Relaxed structures: CaLaAuSn

In CaLaAuSn, one Sn atom in 8 was replaced by Sb or Pb. All runs used one cell of 32 atoms, in which the atoms and the lattice relaxed.

CaLaAuSn (F-43m), relaxed in r2SCAN:
{"group": "F-43m", "cell": {"a": 7.636}, "sites": [["Au", "4d", 0.25, 0.25, 0.75], ["Ca", "4a", 0, 0, 0], ["La", "4b", 0, 0, 0.5], ["Sn", "4c", 0.25, 0.25, 0.25]]}

CaLaAuSn (F-43m), relaxed in PBEsol:
{"group": "F-43m", "cell": {"a": 7.532}, "sites": [["Au", "4d", 0.25, 0.25, 0.75], ["Ca", "4a", 0, 0, 0], ["La", "4b", 0, 0, 0.5], ["Sn", "4c", 0.25, 0.25, 0.25]]}

CaLaAuSn (F-43m), relaxed in r2SCAN+rVV10:
{"group": "F-43m", "cell": {"a": 7.593}, "sites": [["Au", "4d", 0.25, 0.25, 0.75], ["Ca", "4a", 0, 0, 0], ["La", "4b", 0, 0, 0.5], ["Sn", "4c", 0.25, 0.25, 0.25]]}

Sb substituting for Sn in CaLaAuSn (F-43m), 1 in 8, spin-polarized, relaxed in r2SCAN:
{"group": "F-43m", "cell": {"a": 15.265}, "sites": [["Au", "4c", 0.25, 0.25, 0.25], ["Au", "4d", 0.25, 0.25, 0.75], ["Au", "24f", 0, 0, 0.2555], ["Ca", "16e", 0.1243, 0.1243, 0.1243], ["Ca", "16e", 0.1246, 0.1246, 0.6246], ["La", "16e", 0.1252, 0.1252, 0.8748], ["La", "16e", 0.1257, 0.1257, 0.3743], ["Sb", "4a", 0, 0, 0], ["Sn", "4b", 0, 0, 0.5], ["Sn", "24g", 0.0003, 0.25, 0.75]]}

Sb substituting for Sn in CaLaAuSn (F-43m), 1 in 8, spin-polarized, relaxed in PBEsol (doubtful):
{"group": "F-43m", "cell": {"a": 15.055}, "sites": [["Au", "4c", 0.25, 0.25, 0.25], ["Au", "4d", 0.25, 0.25, 0.75], ["Au", "24f", 0, 0, 0.2558], ["Ca", "16e", 0.1242, 0.1242, 0.1242], ["Ca", "16e", 0.1247, 0.1247, 0.6247], ["La", "16e", 0.1252, 0.1252, 0.8748], ["La", "16e", 0.126, 0.126, 0.374], ["Sb", "4a", 0, 0, 0], ["Sn", "4b", 0, 0, 0.5], ["Sn", "24g", 0.0004, 0.25, 0.75]]}

Sb substituting for Sn in CaLaAuSn (F-43m), 1 in 8, spin-polarized, relaxed in r2SCAN+rVV10:
{"group": "F-43m", "cell": {"a": 15.174}, "sites": [["Au", "4c", 0.25, 0.25, 0.25], ["Au", "4d", 0.25, 0.25, 0.75], ["Au", "24f", 0, 0, 0.2557], ["Ca", "16e", 0.1244, 0.1244, 0.1244], ["Ca", "16e", 0.1248, 0.1248, 0.6248], ["La", "16e", 0.1252, 0.1252, 0.8748], ["La", "16e", 0.1258, 0.1258, 0.3742], ["Sb", "4a", 0, 0, 0], ["Sn", "4b", 0, 0, 0.5], ["Sn", "24g", 0.0003, 0.25, 0.75]]}

Pb substituting for Sn in CaLaAuSn (F-43m), 1 in 8, relaxed in r2SCAN:
{"group": "F-43m", "cell": {"a": 15.285}, "sites": [["Au", "4c", 0.25, 0.25, 0.25], ["Au", "4d", 0.25, 0.25, 0.75], ["Au", "24f", 0, 0, 0.2491], ["Ca", "16e", 0.1248, 0.1248, 0.6248], ["Ca", "16e", 0.1257, 0.1257, 0.1257], ["La", "16e", 0.1252, 0.1252, 0.3748], ["La", "16e", 0.1263, 0.1263, 0.8737], ["Pb", "4a", 0, 0, 0], ["Sn", "4b", 0, 0, 0.5], ["Sn", "24g", 0.0001, 0.25, 0.25]]}

Pb substituting for Sn in CaLaAuSn (F-43m), 1 in 8, relaxed in PBEsol:
{"group": "F-43m", "cell": {"a": 15.078}, "sites": [["Au", "4c", 0.25, 0.25, 0.25], ["Au", "4d", 0.25, 0.25, 0.75], ["Au", "24f", 0, 0, 0.2494], ["Ca", "16e", 0.1248, 0.1248, 0.6248], ["Ca", "16e", 0.1258, 0.1258, 0.1258], ["La", "16e", 0.1251, 0.1251, 0.3749], ["La", "16e", 0.1263, 0.1263, 0.8737], ["Pb", "4a", 0, 0, 0], ["Sn", "4b", 0, 0, 0.5], ["Sn", "24g", 0.0002, 0.25, 0.25]]}

Pb substituting for Sn in CaLaAuSn (F-43m), 1 in 8, relaxed in r2SCAN+rVV10:
{"group": "F-43m", "cell": {"a": 15.197}, "sites": [["Au", "4c", 0.25, 0.25, 0.25], ["Au", "4d", 0.25, 0.25, 0.75], ["Au", "24f", 0, 0, 0.2491], ["Ca", "16e", 0.1247, 0.1247, 0.6247], ["Ca", "16e", 0.1256, 0.1256, 0.1256], ["La", "16e", 0.1253, 0.1253, 0.3747], ["La", "16e", 0.1264, 0.1264, 0.8736], ["Pb", "4a", 0, 0, 0], ["Sn", "4b", 0, 0, 0.5], ["Sn", "24g", 0.0001, 0.25, 0.25]]}
